Relaxed structures: Ru3Al

In Ru3Al, every Al atom was replaced by Co, Ni or Pt. Each began in the structure of Ru3Al, and the atoms and the lattice relaxed within its symmetry.

Ru3Co (Immm), spin-polarized, unstable to distortion according to a learned potential, relaxed in PBEsol (VASP):
{"group": "Immm", "cell": {"a": 2.699, "b": 4.267, "c": 8.913}, "sites": [["Co", "2d", 0, 0.5, 0], ["Ru", "2b", 0, 0.5, 0.5], ["Ru", "4i", 0, 0, 0.2776]]}

Ru3Pt (Immm), unstable to distortion according to a learned potential, relaxed in PBEsol (VASP):
{"group": "Immm", "cell": {"a": 2.67, "b": 4.531, "c": 9.458}, "sites": [["Pt", "2d", 0, 0.5, 0], ["Ru", "2b", 0, 0.5, 0.5], ["Ru", "4i", 0, 0, 0.2275]]}

Ru3Ni (Immm), held on the lattice of Ru3Al, relaxed in PBEsol (VASP):
{"group": "Immm", "cell": {"a": 2.887, "b": 4.321, "c": 8.553}, "sites": [["Ni", "2d", 0, 0.5, 0], ["Ru", "2b", 0, 0.5, 0.5], ["Ru", "4i", 0, 0, 0.272]]}
